Relaxed structures: La2PtSe

In La2PtSe, every Se atom was replaced by S or Te. Each began in the structure of La2PtSe, and the atoms and the lattice relaxed within its symmetry.

La2PtSe (R-3m), relaxed in HISS (our DFT code):
{"group": "R-3m", "cell": {"a": 4.218, "c": 22.335}, "sites": [["La", "6c", 0, 0, 0.2565], ["Pt", "3a", 0, 0, 0], ["Se", "3b", 0, 0, 0.5]]}

La2PtSe (R-3m), relaxed in rev-vdW-DF2 (CP2K):
{"group": "R-3m", "cell": {"a": 4.219, "c": 22.365}, "sites": [["La", "6c", 0, 0, 0.2562], ["Pt", "3a", 0, 0, 0], ["Se", "3b", 0, 0, 0.5]]}

La2PtS (R-3m), relaxed in PBEsol (our DFT code):
{"group": "R-3m", "cell": {"a": 4.08, "c": 21.608}, "sites": [["La", "6c", 0, 0, 0.2523], ["Pt", "3a", 0, 0, 0], ["S", "3b", 0, 0, 0.5]]}

La2PtS (R-3m), relaxed in LDA (VASP):
{"group": "R-3m", "cell": {"a": 4.047, "c": 21.469}, "sites": [["La", "6c", 0, 0, 0.2522], ["Pt", "3a", 0, 0, 0], ["S", "3b", 0, 0, 0.5]]}

La2PtS (R-3m), relaxed in HSE06 (our DFT code):
{"group": "R-3m", "cell": {"a": 4.143, "c": 21.845}, "sites": [["La", "6c", 0, 0, 0.2531], ["Pt", "3a", 0, 0, 0], ["S", "3b", 0, 0, 0.5]]}

La2PtS (R-3m), relaxed in rev-vdW-DF2 (CP2K):
{"group": "R-3m", "cell": {"a": 4.151, "c": 21.856}, "sites": [["La", "6c", 0, 0, 0.2522], ["Pt", "3a", 0, 0, 0], ["S", "3b", 0, 0, 0.5]]}

La2PtTe (R-3m), relaxed in PBEsol (our DFT code):
{"group": "R-3m", "cell": {"a": 4.241, "c": 22.975}, "sites": [["La", "6c", 0, 0, 0.2616], ["Pt", "3a", 0, 0, 0], ["Te", "3b", 0, 0, 0.5]]}

La2PtTe (R-3m), relaxed in LDA (VASP):
{"group": "R-3m", "cell": {"a": 4.207, "c": 22.841}, "sites": [["La", "6c", 0, 0, 0.2617], ["Pt", "3a", 0, 0, 0], ["Te", "3b", 0, 0, 0.5]]}

La2PtTe (R-3m), relaxed in HISS (our DFT code):
{"group": "R-3m", "cell": {"a": 4.322, "c": 23.209}, "sites": [["La", "6c", 0, 0, 0.2617], ["Pt", "3a", 0, 0, 0], ["Te", "3b", 0, 0, 0.5]]}

La2PtTe (R-3m), relaxed in HSE06 (our DFT code):
{"group": "R-3m", "cell": {"a": 4.309, "c": 23.213}, "sites": [["La", "6c", 0, 0, 0.2619], ["Pt", "3a", 0, 0, 0], ["Te", "3b", 0, 0, 0.5]]}

La2PtTe (R-3m), relaxed in rev-vdW-DF2 (CP2K):
{"group": "R-3m", "cell": {"a": 4.325, "c": 23.233}, "sites": [["La", "6c", 0, 0, 0.2617], ["Pt", "3a", 0, 0, 0], ["Te", "3b", 0, 0, 0.5]]}

La2PtS (R-3m), held on the lattice of La2PtSe, relaxed in r2SCAN (our DFT code):
{"group": "R-3m", "cell": {"a": 4.215, "c": 22.346}, "sites": [["La", "6c", 0, 0, 0.2544], ["Pt", "3a", 0, 0, 0], ["S", "3b", 0, 0, 0.5]]}

La2PtS (R-3m), held on the lattice of La2PtSe, relaxed in PBEsol (our DFT code):
{"group": "R-3m", "cell": {"a": 4.145, "c": 22.101}, "sites": [["La", "6c", 0, 0, 0.2535], ["Pt", "3a", 0, 0, 0], ["S", "3b", 0, 0, 0.5]]}

La2PtS (R-3m), held on the lattice of La2PtSe, relaxed in LDA (VASP):
{"group": "R-3m", "cell": {"a": 4.11, "c": 21.961}, "sites": [["La", "6c", 0, 0, 0.2534], ["Pt", "3a", 0, 0, 0], ["S", "3b", 0, 0, 0.5]]}

La2PtS (R-3m), held on the lattice of La2PtSe, relaxed in HSE06 (our DFT code):
{"group": "R-3m", "cell": {"a": 4.209, "c": 22.329}, "sites": [["La", "6c", 0, 0, 0.2542], ["Pt", "3a", 0, 0, 0], ["S", "3b", 0, 0, 0.5]]}

La2PtS (R-3m), held on the lattice of La2PtSe, relaxed in rev-vdW-DF2 (CP2K):
{"group": "R-3m", "cell": {"a": 4.219, "c": 22.364}, "sites": [["La", "6c", 0, 0, 0.2534], ["Pt", "3a", 0, 0, 0], ["S", "3b", 0, 0, 0.5]]}
